Crystal record: InGa3Al3Sb7 (R3m)

InGa3Al3Sb7 was modelled from InGa3Al3As7 (R3m; itself made from GaAs by substitution) by replacing As by Sb.

The geometry is from r2SCAN (our DFT code, 500 eV cutoff) under symmetry constraints. Single-point runs followed with the hybrid HSE06 (our DFT code).

Computing times, on virtual CPUs of a shared AMD EPYC server
Method | k-points | One run
r2SCAN (our DFT code) | 6×6×6 | 2.9 min on 1 CPU
r2SCAN-L (VASP) | 6×6×6 | not given
HSE06 (our DFT code) | 3×3×3 | 70 s on 2 CPUs
HSEsol (our DFT code) | 3×3×3 | 95 s on 2 CPUs
One run is the wall time to compute the 14-atom cell from scratch, at fixed geometry with those k-points, plus any analysis of its bands, orbitals and charges, which differs between methods.

Spin-orbit coupling is left out of the properties listed below, though the crystal holds Sb. For the thermal conductivity, force constants were fitted to randomly displaced supercells, with k-meshes of their own, for the phonons' Boltzmann equation with three-phonon, four-phonon and isotope scattering. The crystal is perfect, ordered and at its 0 K volume, and conduction and scattering by electrons are left out. With r2SCAN or PBEsol, half of about 90 measured crystals came within a fifth and nine in ten within a factor of 2, not counting the softest and most anharmonic, for which no value is given. Where a gap was too narrow for Born charges, long-range dipole forces are left out, which in tests changed a value by up to about 10%. A random alloy can conduct several times less than an ordered one, and tens of times less if its masses differ widely. A learned potential lacks long-range dipole forces, and is typically 10 to 25% from DFT.

The crystal is trigonal (R3m). Its primitive cell in extended XYZ format, in Å:
14
Lattice="4.394 0 0 -2.197 -3.8054 0 0 2.5369 -25.1216" pbc="T T T"
Al 0 0 -0.03
Al 0 -2.537 -7.1
Al 0 0 -21.597
Ga 2.197 -1.268 -3.571
Ga 0 0 -10.641
Ga 2.197 1.268 -18.062
Sb 0 0 -2.704
Sb 2.197 -1.268 -6.231
Sb 0 -2.537 -9.777
Sb 0 0 -13.286
Sb 2.197 -1.268 -17.199
Sb 2.197 1.268 -20.726
Sb 0 0 -24.276
In 2.197 -1.268 -14.373

Method | Band gap (eV) | Formation energy (eV/atom) | Volume per atom (Å³) | Mean lattice thermal conductivity at 300 K (W/(m K))
r2SCAN | 0.26 | −0.234 | 30.00 | 16.5
HSE06 | 0.66 | n/a | n/a | n/a

The r2SCAN gap is so narrow that the bands may be crossed or inverted. With a new fit of force constants to other supercells, with denser k-meshes, and a denser mesh of phonons, r2SCAN gives a mean lattice thermal conductivity at 300 K of 17.9 W/(m K). The machine-learned potential PET-OMAD-S disagrees on the mean lattice thermal conductivity at 300 K, giving 11.1 W/(m K). PBEsol in our DFT code disagrees on the formation energy, giving −0.099 eV/atom. mBJ in the program VASP has no result, as it failed a test of convergence.

At 0 K, r2SCAN finds no imaginary vibration at the zone centre.